Relaxed structures: Sc2O3

The crystal structure of Sc2O3 was changed from Pna21 to R3m, R-3, R-3c or C2/m. The composition was held, and the atoms and the lattice relaxed within each structure's symmetry.

Sc2O3 (Pna21), relaxed in r2SCAN+rVV10:
{"group": "Pna2_1", "cell": {"a": 5.396, "b": 9.138, "c": 9.919}, "sites": [["O", "4a", 0.0122, 0.8289, 0.1356], ["O", "4a", 0.0197, 0.4829, 0.6392], ["O", "4a", 0.0462, 0.1759, 0.1504], ["O", "4a", 0.1515, 0.6654, 0.3758], ["O", "4a", 0.154, 0.992, 0.4164], ["O", "4a", 0.1577, 0.3394, 0.408], ["Sc", "4a", 0.1822, 0.0335, 0.0077], ["Sc", "4a", 0.186, 0.6608, 0.015], ["Sc", "4a", 0.1923, 0.346, 0.7894], ["Sc", "4a", 0.2014, 0.359, 0.2086]]}

Sc2O3 (R3m), relaxed in r2SCAN:
{"group": "R3m", "cell": {"a": 3.397, "c": 18.38}, "sites": [["O", "3a", 0, 0, 0.1914], ["O", "3a", 0, 0, 0.4199], ["O", "3a", 0, 0, 0.9649], ["Sc", "3a", 0, 0, 0.3083], ["Sc", "3a", 0, 0, 0.8125]]}

Sc2O3 (R3m), relaxed in r2SCAN+rVV10:
{"group": "R3m", "cell": {"a": 3.392, "c": 18.306}, "sites": [["O", "3a", 0, 0, 0.1914], ["O", "3a", 0, 0, 0.42], ["O", "3a", 0, 0, 0.9644], ["Sc", "3a", 0, 0, 0.3084], ["Sc", "3a", 0, 0, 0.8128]]}

Sc2O3 (R-3), relaxed in r2SCAN+rVV10:
{"group": "R-3", "cell": {"a": 5.376, "c": 14.62}, "sites": [["O", "18f", 0.0173, 0.3073, 0.594], ["Sc", "3a", 0, 0, 0], ["Sc", "3b", 0, 0, 0.5], ["Sc", "6c", 0, 0, 0.2992]]}

Sc2O3 (R-3c), relaxed in r2SCAN:
{"group": "R-3c", "cell": {"a": 5.333, "c": 14.222}, "sites": [["O", "18e", 0, 0.2992, 0.25], ["Sc", "12c", 0, 0, 0.1441]]}

Sc2O3 (R-3c), relaxed in r2SCAN+rVV10:
{"group": "R-3c", "cell": {"a": 5.324, "c": 14.173}, "sites": [["O", "18e", 0, 0.2991, 0.25], ["Sc", "12c", 0, 0, 0.144]]}

Sc2O3 (C2/m), relaxed in r2SCAN:
{"group": "C2/m", "cell": {"a": 11.823, "b": 3.152, "c": 6.755, "beta": 107.19}, "sites": [["O", "4i", 0.0311, 0.5, 0.797], ["O", "4i", 0.158, 0, 0.5242], ["O", "4i", 0.21, 0, 0.1458], ["Sc", "4i", 0.1383, 0, 0.8222], ["Sc", "4i", 0.1464, 0.5, 0.3257]]}

Sc2O3 (C2/m), relaxed in r2SCAN+rVV10:
{"group": "C2/m", "cell": {"a": 11.802, "b": 3.146, "c": 6.733, "beta": 107.3}, "sites": [["O", "4i", 0.0311, 0.5, 0.7985], ["O", "4i", 0.1576, 0, 0.5236], ["O", "4i", 0.2105, 0, 0.1462], ["Sc", "4i", 0.1382, 0, 0.8219], ["Sc", "4i", 0.1464, 0.5, 0.3246]]}
